Relaxed structures from a DFT study of interstitial Fe in C (Fd-3m)

They can include metastable forms and reference structures, such as a clean host or a free molecule. Learned potentials proposed many of the starting structures, and made any amorphous part.

A periodic cell (C280Fe, charge -2), relaxed in r2SCAN:
281
Lattice="0 -7.1195 10.6792 -7.1195 -10.6792 0 10.6792 0 -7.1195" pbc="T T T"
C 4.002 -10.232 -6.675
C 3.127 -9.282 -5.829
C 4.9 -7.558 -5.786
C 6.68 -5.786 -5.779
C 8.472 -4.007 -5.773
C 2.089 -10.037 -5.123
Fe 9.188 -1.152 -5.079
C 4.011 -8.445 -4.907
C 5.787 -6.676 -4.896
C 7.567 -4.902 -4.887
C 9.375 -3.199 -4.852
C 5.764 -3.142 -4.891
C 7.449 -1.475 -4.755
C 1.307 -9.313 -4.061
C 4.894 -9.35 -4.006
C 3.111 -7.568 -4.016
C 6.675 -7.569 -4.002
C 4.886 -5.796 -4.004
C 6.658 -4.035 -3.989
C 4.887 -2.235 -3.997
C 6.656 -0.468 -3.99
C 8.373 -2.34 -3.892
C 3.315 -11.281 -3.839
C 4.028 -10.256 -3.099
C 0.455 -10.245 -3.142
C 2.217 -8.463 -3.141
C 5.783 -8.462 -3.117
C 0.44 -6.673 -3.119
C 3.996 -6.683 -3.12
C 7.564 -6.684 -3.112
C 2.219 -4.897 -3.114
C 5.772 -4.914 -3.111
C 3.998 -3.121 -3.111
C 5.763 -1.34 -3.091
C 2.254 -12.053 -3.034
C 7.546 -3.184 -3.049
C 3.125 -12.945 -2.181
C -2.236 -11.132 -2.212
C 1.349 -11.13 -2.229
C 4.926 -11.125 -2.192
C -0.438 -9.353 -2.237
C 3.111 -9.353 -2.24
C 1.333 -7.572 -2.237
C 4.887 -7.573 -2.23
C -0.442 -5.784 -2.22
C 3.108 -5.79 -2.228
C 6.668 -5.798 -2.221
C 1.333 -4.006 -2.219
C 4.887 -4.012 -2.223
C 8.451 -4.047 -2.186
C 3.112 -2.231 -2.219
C 6.657 -2.241 -2.201
C 2.23 -13.82 -1.31
C 0.444 -12.016 -1.337
C 4.018 -12.023 -1.315
C -1.334 -10.238 -1.337
C 2.227 -10.234 -1.339
C 5.802 -10.24 -1.315
C -3.111 -8.457 -1.331
C 0.446 -8.46 -1.343
C 3.995 -8.463 -1.345
C 7.565 -8.458 -1.333
C -1.332 -6.677 -1.332
C 2.217 -6.683 -1.343
C 5.777 -6.684 -1.34
C 0.443 -4.894 -1.327
C 3.998 -4.901 -1.338
C 7.56 -4.917 -1.319
C 2.222 -3.117 -1.327
C 5.772 -3.12 -1.324
C 3.996 -1.337 -1.324
C 1.336 -9.347 -0.45
C 3.109 -7.571 -0.455
C 6.668 -7.568 -0.45
C 4.887 -5.79 -0.452
C 3.119 -14.692 -0.435
C 1.334 -12.901 -0.448
C 4.905 -12.906 -0.43
C -4.008 -11.129 -0.436
C -0.446 -11.126 -0.446
C 3.118 -11.124 -0.444
C -2.222 -9.348 -0.444
C 4.891 -9.348 -0.449
C -4 -7.565 -0.441
C -0.442 -7.57 -0.447
C -2.218 -5.785 -0.439
C 1.336 -5.792 -0.444
C 8.451 -5.794 -0.44
C -0.442 -3.998 -0.432
C 3.115 -4.013 -0.442
C 6.667 -4.008 -0.444
C 1.334 -2.227 -0.436
C 4.886 -2.23 -0.438
C 0.44 -13.78 0.432
C -1.339 -12.012 0.444
C 2.226 -12.009 0.441
C -3.115 -10.236 0.448
C 0.444 -10.234 0.442
C 4.005 -10.236 0.446
C -4.891 -8.454 0.446
C -1.333 -8.457 0.446
C 2.223 -8.459 0.441
C 5.773 -8.458 0.434
C -3.11 -6.676 0.449
C 0.446 -6.682 0.446
C 3.997 -6.686 0.434
C 7.558 -6.675 0.438
C 5.775 -4.895 0.437
C 9.346 -4.886 0.436
C 4.002 -3.119 0.449
C 4.011 -13.794 0.451
C 5.794 -12.015 0.458
C -1.329 -4.898 0.45
C 2.24 -4.918 0.45
C 0.47 -3.136 0.471
C 2.225 -1.342 0.456
C 1.328 -14.655 1.307
C -3.997 -12.914 1.344
C -0.45 -12.896 1.329
C 3.117 -12.893 1.329
C -2.226 -11.124 1.337
C 1.334 -11.121 1.331
C 4.9 -11.121 1.34
C -4.003 -9.347 1.34
C -0.444 -9.346 1.335
C 3.113 -9.347 1.334
C 6.661 -9.337 1.323
C -2.222 -7.567 1.339
C 1.337 -7.571 1.335
C 4.879 -7.566 1.318
C 8.446 -7.553 1.321
C -0.439 -5.794 1.34
C 3.12 -5.8 1.332
C 6.661 -5.776 1.316
C 10.233 -5.764 1.313
C 1.368 -4.042 1.34
C 4.891 -4.008 1.333
C -5.78 -11.147 1.361
C -0.244 -2.394 1.496
C 4.006 -15.566 2.22
C -1.343 -13.784 2.22
C 2.224 -13.771 2.205
C -3.113 -12.014 2.23
C 0.442 -12.007 2.22
C 4.008 -12.009 2.225
C -4.891 -10.239 2.232
C -1.335 -10.234 2.225
C 2.224 -10.236 2.223
C 5.788 -10.23 2.23
C -3.113 -8.457 2.227
C 0.447 -8.459 2.225
C 4.002 -8.459 2.223
C 7.532 -8.443 2.197
C -1.331 -6.682 2.23
C 2.229 -6.687 2.228
C 5.753 -6.673 2.196
C 9.346 -6.628 2.176
C 0.459 -4.92 2.238
C 4.008 -4.907 2.224
C 7.55 -4.846 2.176
C 2.265 -3.151 2.244
C -6.536 -12.102 2.314
C 1.301 -16.383 3.035
C -0.459 -14.663 3.1
C 3.112 -14.652 3.088
C -2.226 -12.9 3.117
C 1.331 -12.892 3.106
C 4.9 -12.898 3.117
C -3.994 -11.127 3.126
C -0.446 -11.121 3.115
C 3.115 -11.122 3.114
C 6.686 -11.114 3.126
C -2.222 -9.345 3.118
C 1.335 -9.347 3.116
C 4.894 -9.345 3.118
C 8.431 -9.294 3.088
C -0.441 -7.571 3.119
C 3.116 -7.572 3.116
C 6.622 -7.542 3.073
C -2.221 -5.796 3.125
C 1.344 -5.801 3.122
C 4.883 -5.784 3.105
C 3.134 -4.025 3.12
C -5.685 -12.957 3.17
C -0.433 -4.055 3.16
C 9.211 -8.228 3.81
C 7.427 -6.556 3.885
C -1.367 -15.546 3.998
C 2.224 -15.518 3.954
C -3.113 -13.792 4.014
C 0.436 -13.778 3.994
C 4.007 -13.785 3.998
C -4.854 -12.027 4.043
C -1.336 -12.009 4.006
C 2.222 -12.01 4.001
C 5.79 -12.012 4.01
C -3.11 -10.235 4.01
C 0.445 -10.235 4.006
C 4.004 -10.238 4.007
C 7.579 -10.211 4.019
C -1.332 -8.458 4.008
C 2.227 -8.461 4.007
C 5.781 -8.452 4.007
C 0.452 -6.687 4.013
C 4.004 -6.679 4.005
C -1.328 -4.93 4.037
C 2.235 -4.909 4.014
C 0.469 -3.145 4.035
C 8.454 -7.202 4.531
C -0.499 -16.421 4.869
C -2.237 -14.669 4.895
C 1.323 -14.663 4.875
C -3.984 -12.903 4.92
C -0.45 -12.895 4.893
C 3.109 -12.904 4.891
C -2.221 -11.122 4.902
C 1.333 -11.124 4.895
C 4.884 -11.138 4.901
C 6.658 -9.363 4.919
C -4.002 -9.348 4.899
C -0.443 -9.346 4.899
C 3.115 -9.349 4.897
C -2.224 -7.571 4.899
C 1.339 -7.573 4.9
C 4.893 -7.568 4.895
C -0.44 -5.806 4.913
C 3.119 -5.792 4.9
C 1.347 -4.022 4.914
C -3.115 -15.574 5.789
C 0.409 -15.54 5.767
C -4.884 -13.8 5.801
C -1.344 -13.781 5.787
C 2.218 -13.792 5.776
C -3.102 -12.013 5.803
C 0.442 -12.011 5.786
C 3.995 -12.024 5.784
C -1.332 -10.233 5.79
C 2.224 -10.237 5.787
C 0.448 -8.459 5.79
C 4.005 -8.46 5.787
C -1.332 -6.688 5.794
C 2.23 -6.681 5.789
C 5.78 -6.677 5.779
C 0.454 -4.908 5.798
C -2.225 -16.468 6.674
C -3.999 -14.686 6.685
C -0.461 -14.668 6.666
C -2.22 -12.896 6.687
C 1.331 -12.903 6.672
C -3.991 -11.121 6.692
C -0.444 -11.122 6.681
C 3.109 -11.13 6.677
C -2.223 -9.344 6.68
C 1.336 -9.347 6.679
C -0.443 -7.57 6.68
C 3.118 -7.57 6.677
C 1.341 -5.792 6.681
C -3.114 -17.357 7.569
C -4.89 -15.576 7.572
C -1.334 -15.575 7.561
C -3.109 -13.794 7.574
C -1.331 -12.01 7.576
C -3.11 -10.232 7.575
C 0.445 -10.233 7.571
C -1.335 -8.454 7.568
C 2.229 -8.456 7.566
C 0.45 -6.674 7.564
C -4.002 -16.467 8.459
C -5.779 -14.682 8.459
C -2.221 -14.687 8.458
C -3.996 -12.901 8.466
C -2.216 -11.115 8.469
C -0.442 -9.339 8.461
C 1.343 -7.567 8.453
C -4.892 -17.355 9.348
C 0.454 -8.446 9.339
C -4.889 -13.792 9.35
C -3.106 -12.009 9.356
C -1.335 -10.215 9.359
C -5.782 -16.465 10.238
C -0.43 -7.523 10.175

A periodic cell (C280Fe, charge -1, net moment 1 μB), relaxed in r2SCAN:
281
Lattice="0 -7.1195 10.6792 -7.1195 -10.6792 0 10.6792 0 -7.1195" pbc="T T T"
C 9.343 -1.329 -6.676
C 4.033 -10.229 -6.641
C 3.122 -9.331 -5.762
C 4.899 -7.557 -5.777
C 6.676 -5.78 -5.785
C 8.454 -4 -5.788
C 8.454 -0.444 -5.778
C 2.224 -10.231 -4.887
C 4.005 -8.449 -4.885
C 5.784 -6.672 -4.897
C 7.565 -4.893 -4.897
C 5.789 -3.109 -4.896
C 9.343 -3.116 -4.894
C 7.566 -1.335 -4.891
C 3.11 -11.127 -4.003
C 1.33 -9.341 -3.999
C 4.889 -9.347 -4.008
C 3.105 -7.557 -4.004
C 6.671 -7.573 -4.017
C 4.884 -5.782 -4.013
C 6.672 -4.006 -4.007
C 4.898 -2.222 -4.002
C 8.452 -2.23 -4.001
C 6.674 -0.445 -4.001
C 2.222 -12.019 -3.113
C 0.442 -10.234 -3.112
C 3.998 -10.239 -3.117
C 2.218 -8.453 -3.114
C 5.773 -8.466 -3.132
C 0.443 -6.668 -3.107
C 3.988 -6.677 -3.126
C 7.558 -6.692 -3.136
C 2.227 -4.888 -3.105
C 5.771 -4.902 -3.129
C 4.009 -3.112 -3.109
C 7.565 -3.126 -3.109
C 5.787 -1.337 -3.11
C 4.861 -7.573 -2.252
C 6.641 -5.802 -2.258
C 3.107 -12.912 -2.223
C -2.223 -11.125 -2.221
C 1.33 -11.128 -2.225
C 4.883 -11.135 -2.23
C -0.446 -9.343 -2.222
C 3.102 -9.35 -2.229
C 1.331 -7.562 -2.222
C -0.446 -5.781 -2.221
C 3.112 -5.784 -2.224
C 1.34 -4.002 -2.22
C 4.896 -4.01 -2.223
C 8.45 -4.031 -2.218
C 3.118 -2.223 -2.221
C 6.676 -2.233 -2.219
C 5.732 -6.699 -1.378
C 7.541 -4.955 -1.364
C 2.221 -13.803 -1.33
C 0.445 -12.017 -1.334
C 3.998 -12.02 -1.335
C 5.771 -10.254 -1.348
C -1.334 -10.234 -1.333
C 2.217 -10.239 -1.337
C -3.11 -8.45 -1.329
C 0.443 -8.453 -1.333
C 3.984 -8.465 -1.346
C -1.334 -6.671 -1.332
C 2.222 -6.674 -1.334
C 0.446 -4.891 -1.333
C 4.005 -4.897 -1.331
C 2.227 -3.112 -1.33
C 5.794 -3.129 -1.327
C 4.009 -1.337 -1.331
C 6.539 -7.674 -0.556
C 8.336 -6.023 -0.647
C 4.859 -9.373 -0.455
C 3.138 -14.657 -0.436
C 1.332 -12.905 -0.444
C 4.905 -12.891 -0.441
C -4 -11.124 -0.442
C -0.446 -11.126 -0.445
C 3.102 -11.132 -0.445
C -2.223 -9.344 -0.444
C 1.332 -9.345 -0.446
C -3.995 -7.556 -0.438
C -0.445 -7.563 -0.444
C 3.108 -7.567 -0.448
C -2.222 -5.779 -0.443
C 1.333 -5.783 -0.445
C 4.891 -5.792 -0.443
C -0.445 -4.001 -0.446
C 3.114 -4.004 -0.443
C 6.688 -4.032 -0.433
C 1.335 -2.22 -0.444
C 4.898 -2.23 -0.442
C 7.574 -7.027 0.093
C -1.335 -12.016 0.445
C 2.221 -12.013 0.448
C 5.789 -12.009 0.444
C -3.112 -10.235 0.446
C 0.444 -10.235 0.444
C 3.987 -10.248 0.44
C -1.333 -8.454 0.444
C 2.222 -8.455 0.443
C 5.731 -8.496 0.419
C -3.109 -6.67 0.447
C 0.445 -6.674 0.445
C 4 -6.676 0.443
C -1.333 -4.891 0.444
C 2.223 -4.894 0.446
C 0.444 -3.112 0.445
C 3.997 -3.109 0.449
C 2.225 -1.332 0.449
C 0.453 -13.787 0.453
C 4.032 -13.763 0.451
C -4.877 -8.448 0.461
C 5.774 -4.884 0.466
C 9.51 -4.704 0.579
C 8.337 -7.764 1.098
Fe 8.357 -5.953 1.166
C -4.011 -12.903 1.333
C -0.448 -12.898 1.341
C 3.122 -12.882 1.349
C -2.225 -11.129 1.33
C 1.334 -11.12 1.338
C 4.888 -11.126 1.335
C 6.642 -9.373 1.318
C -3.996 -9.344 1.34
C -0.444 -9.346 1.331
C 3.111 -9.344 1.333
C -2.222 -7.564 1.333
C 1.335 -7.565 1.332
C 4.89 -7.562 1.328
C -0.445 -5.784 1.333
C 3.114 -5.783 1.335
C 1.332 -4.004 1.334
C 4.877 -3.988 1.338
C -0.45 -2.224 1.335
C 1.361 -14.581 1.384
C -5.773 -11.121 1.351
C 10.35 -5.722 1.399
C 6.579 -5.651 1.47
C -1.351 -13.772 2.239
C -6.676 -12.015 2.228
C -3.122 -12.017 2.22
C 0.445 -12.004 2.232
C 4.008 -12.003 2.231
C -4.89 -10.238 2.23
C -1.334 -10.242 2.215
C 2.225 -10.229 2.227
C 5.773 -10.242 2.217
C -3.111 -8.461 2.219
C 0.448 -8.456 2.22
C 7.543 -8.48 2.168
C 4.004 -8.449 2.222
C -1.333 -6.677 2.22
C 2.227 -6.674 2.222
C 5.773 -6.654 2.239
C 0.445 -4.897 2.224
C 3.998 -4.89 2.231
C 2.219 -3.116 2.226
C 0.365 -15.458 2.344
C 4.072 -15.529 2.272
C 2.231 -13.737 2.276
C 9.509 -6.541 2.419
C 3.127 -14.652 3.147
C -5.792 -12.91 3.116
C -2.235 -12.897 3.115
C 1.337 -12.866 3.149
C 4.902 -12.89 3.123
C -4.008 -11.137 3.106
C -0.445 -11.122 3.115
C 3.118 -11.111 3.121
C 6.675 -11.117 3.112
C -2.223 -9.363 3.095
C 1.337 -9.341 3.115
C 4.898 -9.336 3.11
C 8.453 -9.334 3.093
C -0.441 -7.571 3.105
C 3.115 -7.561 3.116
C 6.689 -7.55 3.092
C -2.226 -5.79 3.108
C 1.339 -5.787 3.111
C 4.877 -5.779 3.137
C -0.449 -4.01 3.114
C 3.108 -4.005 3.118
C 1.36 -16.415 3.22
C -0.467 -14.614 3.186
C -1.351 -15.557 4.034
C -3.121 -13.794 4.008
C 4.012 -13.775 4.021
C 0.44 -13.749 4.049
C -4.901 -12.023 4.003
C -1.338 -12.015 4.003
C 2.227 -11.989 4.024
C 5.79 -12.004 4.007
C -3.119 -10.261 3.98
C 0.448 -10.232 4.006
C 4.009 -10.222 4.006
C 7.567 -10.224 3.996
C -1.334 -8.482 3.974
C 2.229 -8.451 4.005
C 5.795 -8.443 3.995
C 0.454 -6.677 3.995
C 3.997 -6.668 4.016
C 7.574 -6.665 4.018
C -1.333 -4.906 4.003
C 2.222 -4.895 4.008
C 0.439 -3.122 4.007
C 2.23 -15.523 4.063
C -2.223 -7.616 4.838
C -0.45 -16.456 4.907
C -2.236 -14.678 4.912
C 1.333 -14.649 4.931
C -4.01 -12.909 4.895
C -0.447 -12.882 4.919
C 3.116 -12.886 4.907
C -2.226 -11.141 4.879
C 1.339 -11.109 4.908
C 4.898 -11.114 4.896
C -4.018 -9.388 4.851
C -0.443 -9.352 4.886
C 3.12 -9.337 4.898
C 6.678 -9.336 4.89
C 1.34 -7.564 4.893
C 4.898 -7.557 4.895
C -0.435 -5.798 4.88
C 3.109 -5.783 4.904
C 1.332 -4.008 4.899
C -3.142 -8.53 5.708
C -1.311 -6.725 5.715
C -3.121 -15.569 5.796
C 0.441 -15.564 5.798
C -4.896 -13.794 5.789
C -1.34 -13.786 5.797
C 2.22 -13.773 5.803
C -3.118 -12.021 5.78
C 0.446 -12 5.801
C 4.004 -12.003 5.787
C -1.336 -10.261 5.76
C 2.23 -10.223 5.793
C 0.454 -8.456 5.782
C 4.01 -8.449 5.787
C 2.224 -6.671 5.791
C 5.784 -6.67 5.792
C 0.444 -4.898 5.788
C -2.222 -9.396 6.624
C -2.227 -16.461 6.682
C -4.005 -14.681 6.683
C -0.449 -14.678 6.685
C -2.227 -12.902 6.68
C 1.336 -12.891 6.689
C -4.008 -11.132 6.666
C -0.442 -11.122 6.678
C 3.118 -11.117 6.681
C 1.342 -9.34 6.679
C -0.439 -7.575 6.663
C 3.118 -7.56 6.679
C 1.337 -5.78 6.681
C -3.119 -10.25 7.547
C -1.31 -8.52 7.516
C -3.113 -17.351 7.571
C -4.889 -15.565 7.574
C -1.336 -15.571 7.571
C -3.114 -13.789 7.571
C -1.335 -12.011 7.567
C 0.455 -10.236 7.569
C 2.23 -8.449 7.571
C 0.451 -6.66 7.58
C -0.432 -9.352 8.447
C -4 -16.459 8.461
C -5.755 -14.654 8.471
C -2.224 -14.68 8.459
C -3.996 -12.893 8.46
C -2.224 -11.122 8.451
C 1.34 -7.559 8.461
C -3.109 -12.007 9.345
C -1.331 -10.23 9.338
C 0.447 -8.449 9.346
C -4.885 -17.348 9.354
C -4.877 -13.774 9.352
C -5.754 -16.45 10.265
C -0.421 -7.554 10.265

A periodic cell (C280Fe, charge +1, net moment 1 μB), relaxed in r2SCAN:
281
Lattice="0 -7.1195 10.6792 -7.1195 -10.6792 0 10.6792 0 -7.1195" pbc="T T T"
C 9.339 -1.338 -6.669
C 4.029 -10.223 -6.644
C 3.123 -9.332 -5.758
C 4.898 -7.557 -5.776
C 6.676 -5.78 -5.785
C 8.455 -4.002 -5.788
C 8.454 -0.449 -5.77
C 2.224 -10.232 -4.883
C 4.007 -8.447 -4.882
C 5.785 -6.671 -4.895
C 7.565 -4.893 -4.897
C 5.787 -3.11 -4.895
C 9.342 -3.117 -4.894
C 7.564 -1.338 -4.887
C 3.112 -11.126 -4.001
C 1.331 -9.34 -3.997
C 4.891 -9.346 -4.005
C 3.107 -7.557 -4
C 6.67 -7.571 -4.015
C 4.886 -5.782 -4.011
C 6.673 -4.006 -4.007
C 4.898 -2.222 -4.002
C 8.453 -2.23 -4
C 6.674 -0.445 -3.999
C 2.221 -12.016 -3.113
C 0.442 -10.233 -3.111
C 3.999 -10.236 -3.114
C 2.219 -8.452 -3.111
C 5.776 -8.462 -3.127
C 0.444 -6.669 -3.106
C 3.992 -6.674 -3.122
C 7.559 -6.689 -3.135
C 2.228 -4.888 -3.106
C 5.772 -4.899 -3.127
C 4.009 -3.112 -3.111
C 7.564 -3.124 -3.11
C 5.786 -1.336 -3.11
C 6.645 -5.8 -2.256
C 3.11 -12.906 -2.226
C -2.223 -11.124 -2.221
C 1.33 -11.123 -2.225
C 4.885 -11.132 -2.228
C -0.446 -9.341 -2.221
C 3.104 -9.347 -2.227
C 1.332 -7.561 -2.221
C 4.865 -7.571 -2.247
C -0.446 -5.781 -2.22
C 3.112 -5.783 -2.223
C 1.341 -4.004 -2.22
C 4.896 -4.007 -2.223
C 8.453 -4.025 -2.223
C 3.12 -2.223 -2.221
C 6.676 -2.23 -2.221
C 5.736 -6.69 -1.372
C 7.542 -4.943 -1.363
C 2.218 -13.793 -1.338
C 0.443 -12.011 -1.336
C 3.998 -12.016 -1.334
C -1.335 -10.232 -1.333
C 2.218 -10.236 -1.336
C 5.773 -10.249 -1.344
C -3.111 -8.45 -1.33
C 0.443 -8.452 -1.333
C 3.987 -8.462 -1.343
C -1.334 -6.671 -1.331
C 2.222 -6.673 -1.333
C 0.446 -4.892 -1.332
C 4.004 -4.894 -1.332
C 2.228 -3.113 -1.332
C 5.791 -3.123 -1.33
C 4.009 -1.335 -1.332
C 8.354 -6.003 -0.643
C 3.141 -14.656 -0.461
C 4.864 -9.367 -0.453
C 6.545 -7.648 -0.53
C 1.332 -12.894 -0.449
C 4.901 -12.894 -0.443
C -4.001 -11.123 -0.441
C -0.446 -11.121 -0.445
C 3.105 -11.127 -0.445
C -2.223 -9.342 -0.443
C 1.332 -9.343 -0.445
C -3.997 -7.557 -0.439
C -0.445 -7.562 -0.444
C 3.108 -7.565 -0.447
C -2.223 -5.78 -0.444
C 1.334 -5.783 -0.444
C 4.888 -5.789 -0.444
C -0.445 -4.003 -0.445
C 3.115 -4.003 -0.443
C 6.685 -4.022 -0.436
C 1.338 -2.224 -0.443
C 4.897 -2.227 -0.442
C 7.602 -7.005 0.115
C 0.446 -13.769 0.444
C -1.337 -12.01 0.445
C 2.222 -12.008 0.448
C 5.786 -12.01 0.446
C -3.113 -10.233 0.446
C 0.445 -10.232 0.444
C 3.989 -10.243 0.442
C -1.333 -8.453 0.444
C 2.222 -8.453 0.444
C 5.736 -8.491 0.427
C -3.111 -6.67 0.447
C 0.445 -6.673 0.445
C 3.999 -6.674 0.444
C -1.334 -4.892 0.445
C 2.224 -4.893 0.445
C 0.444 -3.114 0.445
C 3.998 -3.108 0.448
C 2.225 -1.332 0.448
C 4.028 -13.765 0.457
C -4.881 -8.445 0.459
C 5.775 -4.883 0.456
C 9.489 -4.697 0.541
C 8.355 -7.76 1.119
Fe 8.408 -5.904 1.215
C -4.01 -12.902 1.335
C -0.451 -12.889 1.341
C 3.123 -12.879 1.349
C -5.777 -11.123 1.347
C -2.227 -11.125 1.331
C 1.334 -11.116 1.338
C 4.889 -11.124 1.335
C 6.646 -9.371 1.319
C -4 -9.344 1.338
C -0.444 -9.344 1.331
C 3.111 -9.341 1.334
C -2.223 -7.564 1.332
C 1.335 -7.563 1.333
C 4.888 -7.562 1.329
C -0.444 -5.784 1.333
C 3.113 -5.782 1.335
C 1.333 -4.004 1.335
C 4.879 -3.987 1.342
C -0.448 -2.227 1.337
C 1.356 -14.555 1.369
C 10.344 -5.742 1.377
C 6.573 -5.647 1.473
C -1.351 -13.768 2.238
C -6.677 -12.015 2.228
C -3.122 -12.013 2.222
C 0.444 -12 2.232
C 4.009 -12 2.233
C -4.892 -10.234 2.229
C -1.335 -10.238 2.217
C 2.226 -10.227 2.227
C 5.775 -10.241 2.22
C -3.112 -8.458 2.22
C 0.448 -8.454 2.22
C 7.544 -8.481 2.179
C 4.004 -8.45 2.225
C -1.333 -6.676 2.22
C 2.228 -6.673 2.222
C 5.775 -6.663 2.238
C 0.445 -4.896 2.223
C 3.998 -4.89 2.23
C 2.22 -3.115 2.225
C 0.346 -15.458 2.342
C 4.054 -15.528 2.272
C 2.233 -13.734 2.274
C 9.488 -6.579 2.424
C 3.122 -14.652 3.147
C -5.79 -12.907 3.116
C -2.236 -12.893 3.118
C 1.334 -12.866 3.147
C 4.9 -12.891 3.123
C -4.009 -11.132 3.109
C -0.447 -11.119 3.116
C 3.118 -11.11 3.122
C 6.675 -11.12 3.113
C -2.224 -9.359 3.098
C 1.337 -9.34 3.115
C 4.898 -9.337 3.112
C 8.454 -9.341 3.098
C -0.441 -7.569 3.104
C 3.116 -7.561 3.116
C 6.686 -7.553 3.1
C -2.225 -5.789 3.107
C 1.339 -5.786 3.109
C 4.879 -5.775 3.136
C -0.447 -4.008 3.113
C 3.109 -4.002 3.118
C 1.356 -16.43 3.245
C -0.474 -14.608 3.192
C -1.352 -15.558 4.036
C -3.121 -13.791 4.009
C 4.012 -13.774 4.023
C 0.44 -13.748 4.05
C -4.901 -12.019 4.004
C -1.338 -12.011 4.006
C 2.228 -11.99 4.023
C 5.789 -12.006 4.008
C -3.118 -10.253 3.986
C 0.449 -10.231 4.005
C 4.01 -10.224 4.007
C 7.566 -10.228 3.999
C -1.331 -8.477 3.977
C 2.23 -8.452 4.004
C 5.793 -8.447 3.999
C 0.457 -6.678 3.992
C 4 -6.67 4.014
C 7.566 -6.675 4.034
C -1.332 -4.903 4
C 2.224 -4.895 4.006
C 0.441 -3.119 4.005
C 2.233 -15.525 4.066
C -2.221 -7.608 4.843
C -0.453 -16.456 4.913
C -2.236 -14.676 4.914
C 1.331 -14.651 4.931
C -4.01 -12.906 4.896
C -0.448 -12.88 4.92
C 3.115 -12.886 4.908
C -2.228 -11.136 4.883
C 1.338 -11.11 4.907
C 4.898 -11.116 4.896
C -4.018 -9.376 4.863
C -0.442 -9.351 4.886
C 3.12 -9.338 4.897
C 6.678 -9.339 4.892
C 1.342 -7.565 4.891
C 4.898 -7.558 4.896
C -0.43 -5.795 4.875
C 3.112 -5.781 4.902
C 1.336 -4.006 4.895
C -3.127 -8.515 5.723
C -1.298 -6.721 5.716
C -3.12 -15.57 5.796
C 0.441 -15.564 5.801
C -4.896 -13.794 5.788
C -1.339 -13.785 5.799
C 2.223 -13.774 5.804
C -3.118 -12.019 5.782
C 0.447 -12 5.8
C 4.005 -12.004 5.788
C -1.333 -10.257 5.764
C 2.231 -10.225 5.791
C 0.459 -8.459 5.778
C 4.01 -8.451 5.787
C 2.228 -6.673 5.787
C 5.782 -6.671 5.794
C 0.451 -4.9 5.78
C -2.221 -9.392 6.631
C -2.227 -16.46 6.683
C -4.006 -14.679 6.682
C -0.449 -14.677 6.687
C -2.227 -12.901 6.681
C 1.336 -12.892 6.689
C -4.009 -11.131 6.668
C -0.442 -11.123 6.679
C 3.118 -11.118 6.68
C 1.344 -9.342 6.678
C -0.431 -7.579 6.659
C 3.12 -7.56 6.678
C 1.342 -5.781 6.676
C -1.298 -8.52 7.52
C -3.113 -17.351 7.57
C -4.889 -15.567 7.573
C -1.337 -15.57 7.572
C -3.114 -13.789 7.571
C -1.335 -12.012 7.568
C -3.119 -10.25 7.55
C 0.457 -10.239 7.568
C 2.233 -8.452 7.568
C 0.461 -6.671 7.568
C -0.428 -9.358 8.449
C -4.001 -16.459 8.461
C -5.762 -14.659 8.467
C -2.224 -14.68 8.46
C -3.999 -12.896 8.458
C -2.224 -11.124 8.452
C 1.345 -7.563 8.459
C -3.112 -12.009 9.346
C -1.33 -10.235 9.339
C 0.454 -8.457 9.343
C -4.887 -17.349 9.352
C -4.881 -13.777 9.354
C -5.761 -16.453 10.259
C -0.418 -7.579 10.265
